Relaxed structures: Zr4InSiC2

Films of Zr4InSiC2 with (11-20) faces were cut to different thicknesses. Each has the bulk's composition, and bare surfaces. Indices refer to the conventional cell of the ordered crystal (P-6m2). The in-plane lattice was held at the bulk's, and all atoms relaxed.

Zr4InSiC2 (P-6m2), relaxed in r2SCAN+D3(BJ):
{"group": "P-6m2", "cell": {"a": 3.331, "c": 14.217}, "sites": [["C", "2h", "1/3", "2/3", 0.2622], ["In", "1e", "2/3", "1/3", 0], ["Si", "1b", 0, 0, 0.5], ["Zr", "2g", 0, 0, 0.1756], ["Zr", "2i", "2/3", "1/3", 0.353]]}

The (11-20) surface of Zr4InSiC2 (P-6m2), 5.0 Å film, relaxed in r2SCAN:
24
Lattice="14.276 0 0 0 5.7967 0 0 0 16.31" pbc="T T F"
Zr 4.854 2.975 6.526
Zr 9.422 2.975 6.526
Zr 2.576 0.825 6.556
Zr 11.7 0.825 6.556
In 0 2.629 6.568
C 3.757 4.836 6.634
C 10.519 4.836 6.634
Si 7.138 1.509 6.91
C 3.716 1.919 8.155
C 10.56 1.919 8.155
Si 7.138 3.733 8.155
Zr 2.445 3.884 8.155
Zr 11.831 3.884 8.155
In 0 5.696 8.155
Zr 5.124 5.751 8.155
Zr 9.152 5.751 8.155
Si 7.138 1.509 9.4
In 0 2.629 9.742
C 3.757 4.836 9.676
C 10.519 4.836 9.676
Zr 2.576 0.825 9.754
Zr 11.7 0.825 9.754
Zr 4.854 2.975 9.784
Zr 9.422 2.975 9.784

The (11-20) surface of Zr4InSiC2 (P-6m2), 5.0 Å film, relaxed in PBEsol:
24
Lattice="14.2037 0 0 0 5.7331 0 0 0 16.31" pbc="T T F"
Zr 2.551 0.824 6.582
Zr 11.653 0.824 6.582
In 0 2.627 6.586
Zr 4.842 2.934 6.551
Zr 9.361 2.934 6.551
C 3.739 4.783 6.64
C 10.465 4.783 6.64
Si 7.102 1.459 6.912
C 3.698 1.895 8.155
C 10.505 1.895 8.155
Si 7.102 3.708 8.155
Zr 2.44 3.84 8.155
Zr 11.764 3.84 8.155
In 0 5.619 8.155
Zr 5.088 5.699 8.155
Zr 9.116 5.699 8.155
Si 7.102 1.459 9.398
Zr 2.551 0.824 9.728
Zr 11.653 0.824 9.728
In 0 2.627 9.724
C 3.739 4.783 9.67
C 10.465 4.783 9.67
Zr 4.842 2.934 9.759
Zr 9.361 2.934 9.759

The (11-20) surface of Zr4InSiC2 (P-6m2), 5.0 Å film, relaxed in r2SCAN+D3(BJ):
24
Lattice="14.2181 0 0 0 5.7698 0 0 0 16.31" pbc="T T F"
Zr 2.561 0.826 6.549
Zr 11.657 0.826 6.549
Zr 4.835 2.957 6.517
Zr 9.383 2.957 6.517
In 0 2.632 6.564
C 3.74 4.813 6.633
C 10.478 4.813 6.633
Si 7.109 1.489 6.909
C 3.701 1.91 8.155
C 10.518 1.91 8.155
Si 7.109 3.708 8.155
Zr 2.431 3.865 8.155
Zr 11.787 3.865 8.155
In 0 5.683 8.155
Zr 5.102 5.722 8.155
Zr 9.116 5.722 8.155
Si 7.109 1.489 9.401
In 0 2.632 9.746
C 3.74 4.813 9.677
C 10.478 4.813 9.677
Zr 2.561 0.826 9.761
Zr 11.657 0.826 9.761
Zr 4.835 2.957 9.793
Zr 9.383 2.957 9.793

The (11-20) surface of Zr4InSiC2 (P-6m2), 6.6 Å film, relaxed in r2SCAN:
32
Lattice="14.276 0 0 0 5.7967 0 0 0 17.965" pbc="T T F"
Zr 2.634 0.811 6.497
Zr 11.642 0.811 6.497
Zr 4.949 3.022 6.502
Zr 9.327 3.022 6.502
C 3.757 4.795 6.666
C 10.519 4.795 6.666
In 0 2.534 6.813
Si 7.138 1.692 7.648
Si 7.138 4.001 7.819
In 0 5.604 7.946
C 3.74 1.915 8.06
C 10.536 1.915 8.06
Zr 2.49 3.844 8.193
Zr 11.786 3.844 8.193
Zr 5.104 5.748 8.225
Zr 9.172 5.748 8.225
Zr 5.104 2.85 9.74
Zr 9.172 2.85 9.74
Zr 2.49 0.946 9.772
Zr 11.786 0.946 9.772
C 3.74 4.814 9.905
C 10.536 4.814 9.905
In 0 2.706 10.019
Si 7.138 1.103 10.146
Si 7.138 4.59 10.317
In 0 5.433 11.152
C 3.757 1.897 11.299
C 10.519 1.897 11.299
Zr 4.949 0.124 11.463
Zr 9.327 0.124 11.463
Zr 2.634 3.709 11.468
Zr 11.642 3.709 11.468

The (11-20) surface of Zr4InSiC2 (P-6m2), 6.6 Å film, relaxed in PBEsol:
32
Lattice="14.2037 0 0 0 5.7331 0 0 0 17.965" pbc="T T F"
Zr 2.606 0.809 6.53
Zr 11.598 0.809 6.53
Zr 4.918 2.974 6.528
Zr 9.285 2.974 6.528
C 3.737 4.747 6.673
C 10.467 4.747 6.673
In 0 2.523 6.837
Si 7.102 1.66 7.657
Si 7.102 3.972 7.813
In 0 5.54 7.956
C 3.725 1.89 8.079
C 10.479 1.89 8.079
Zr 2.48 3.8 8.205
Zr 11.724 3.8 8.205
Zr 5.064 5.687 8.234
Zr 9.14 5.687 8.234
Zr 5.064 2.821 9.731
Zr 9.14 2.821 9.731
Zr 2.48 0.934 9.76
Zr 11.724 0.934 9.76
C 3.725 4.757 9.886
C 10.479 4.757 9.886
In 0 2.674 10.009
Si 7.102 1.106 10.152
Si 7.102 4.527 10.308
In 0 5.39 11.128
C 3.737 1.88 11.292
C 10.467 1.88 11.292
Zr 4.918 0.107 11.437
Zr 9.285 0.107 11.437
Zr 2.606 3.675 11.436
Zr 11.598 3.675 11.436

The (11-20) surface of Zr4InSiC2 (P-6m2), 6.6 Å film, relaxed in r2SCAN+D3(BJ):
32
Lattice="14.2181 0 0 0 5.7698 0 0 0 17.965" pbc="T T F"
Zr 2.618 0.81 6.492
Zr 11.6 0.81 6.492
Zr 4.933 3.003 6.499
Zr 9.286 3.003 6.499
C 3.74 4.772 6.664
C 10.478 4.772 6.664
In 0 2.535 6.807
Si 7.109 1.677 7.648
Si 7.109 3.98 7.822
In 0 5.589 7.952
C 3.722 1.905 8.062
C 10.496 1.905 8.062
Zr 2.476 3.825 8.192
Zr 11.742 3.825 8.192
Zr 5.084 5.72 8.226
Zr 9.135 5.72 8.226
Zr 5.084 2.835 9.739
Zr 9.135 2.835 9.739
Zr 2.476 0.94 9.773
Zr 11.742 0.94 9.773
C 3.722 4.79 9.904
C 10.496 4.79 9.904
In 0 2.704 10.013
Si 7.109 1.095 10.143
Si 7.109 4.562 10.317
In 0 5.42 11.158
C 3.74 1.887 11.301
C 10.478 1.887 11.301
Zr 4.933 0.118 11.466
Zr 9.286 0.118 11.466
Zr 2.618 3.695 11.473
Zr 11.6 3.695 11.473

The (11-20) surface of Zr4InSiC2 (P-6m2), 8.3 Å film, relaxed in r2SCAN:
40
Lattice="14.276 0 0 0 5.7967 0 0 0 19.62" pbc="T T F"
Zr 2.623 0.826 6.5
Zr 11.653 0.826 6.5
Zr 4.974 3.029 6.529
Zr 9.302 3.029 6.529
C 3.75 4.796 6.616
C 10.526 4.796 6.616
In 0 2.623 6.725
Si 7.138 1.732 7.673
Si 7.138 4.02 7.992
C 3.731 1.928 8.078
C 10.545 1.928 8.078
In 0 5.677 8.081
Zr 5.073 5.768 8.135
Zr 9.203 5.768 8.135
Zr 2.513 3.845 8.161
Zr 11.763 3.845 8.161
Si 7.138 0.511 9.81
Zr 2.546 0.96 9.81
Zr 11.73 0.96 9.81
Zr 5.153 2.836 9.81
Zr 9.123 2.836 9.81
In 0 2.864 9.81
C 3.779 4.812 9.81
C 10.497 4.812 9.81
C 3.731 1.928 11.542
C 10.545 1.928 11.542
Zr 2.513 3.845 11.459
Zr 11.763 3.845 11.459
In 0 5.677 11.539
Zr 5.073 5.768 11.485
Zr 9.203 5.768 11.485
Si 7.138 4.02 11.628
Si 7.138 1.732 11.947
In 0 2.623 12.895
C 3.75 4.796 13.004
C 10.526 4.796 13.004
Zr 2.623 0.826 13.12
Zr 11.653 0.826 13.12
Zr 4.974 3.029 13.091
Zr 9.302 3.029 13.091

The (11-20) surface of Zr4InSiC2 (P-6m2), 8.3 Å film, relaxed in PBEsol:
40
Lattice="14.2037 0 0 0 5.7331 0 0 0 19.62" pbc="T T F"
Zr 2.585 0.833 6.553
Zr 11.619 0.833 6.553
Zr 4.949 2.987 6.572
Zr 9.254 2.987 6.572
C 3.719 4.745 6.631
C 10.485 4.745 6.631
In 0 2.623 6.749
Si 7.102 1.698 7.705
Si 7.102 3.995 7.991
C 3.715 1.909 8.107
C 10.488 1.909 8.107
In 0 5.618 8.079
Zr 5.028 5.706 8.143
Zr 9.176 5.706 8.143
Zr 2.491 3.805 8.169
Zr 11.713 3.805 8.169
Si 7.102 0.389 9.81
Zr 2.524 0.942 9.81
Zr 11.679 0.942 9.81
In 0 2.844 9.81
Zr 5.103 2.808 9.81
Zr 9.101 2.808 9.81
C 3.752 4.751 9.81
C 10.452 4.751 9.81
C 3.715 1.909 11.513
C 10.488 1.909 11.513
Zr 2.491 3.805 11.451
Zr 11.713 3.805 11.451
In 0 5.618 11.541
Zr 5.028 5.706 11.477
Zr 9.176 5.706 11.477
Si 7.102 3.995 11.63
Si 7.102 1.698 11.915
In 0 2.623 12.871
Zr 4.949 2.987 13.048
Zr 9.254 2.987 13.048
C 3.719 4.745 12.989
C 10.485 4.745 12.989
Zr 2.585 0.833 13.068
Zr 11.619 0.833 13.068

The (11-20) surface of Zr4InSiC2 (P-6m2), 8.3 Å film, relaxed in r2SCAN+D3(BJ):
40
Lattice="14.2181 0 0 0 5.7698 0 0 0 19.62" pbc="T T F"
Zr 2.606 0.826 6.496
Zr 11.612 0.826 6.496
Zr 4.96 3.012 6.531
Zr 9.258 3.012 6.531
C 3.732 4.773 6.616
C 10.486 4.773 6.616
In 0 2.62 6.726
Si 7.109 1.719 7.681
Si 7.109 4.002 8.007
C 3.713 1.918 8.08
C 10.505 1.918 8.08
In 0 5.658 8.081
Zr 5.05 5.741 8.137
Zr 9.168 5.741 8.137
Zr 2.497 3.827 8.161
Zr 11.721 3.827 8.161
Si 7.109 0.49 9.81
Zr 2.527 0.956 9.81
Zr 11.692 0.956 9.81
Zr 5.134 2.821 9.81
Zr 9.084 2.821 9.81
In 0 2.858 9.81
C 3.759 4.788 9.81
C 10.459 4.788 9.81
C 3.713 1.918 11.54
C 10.505 1.918 11.54
Zr 2.497 3.827 11.459
Zr 11.721 3.827 11.459
In 0 5.658 11.539
Zr 5.05 5.741 11.483
Zr 9.168 5.741 11.483
Si 7.109 4.002 11.613
Si 7.109 1.719 11.939
In 0 2.62 12.894
C 3.732 4.773 13.005
C 10.486 4.773 13.005
Zr 2.606 0.826 13.124
Zr 11.612 0.826 13.124
Zr 4.96 3.012 13.089
Zr 9.258 3.012 13.089
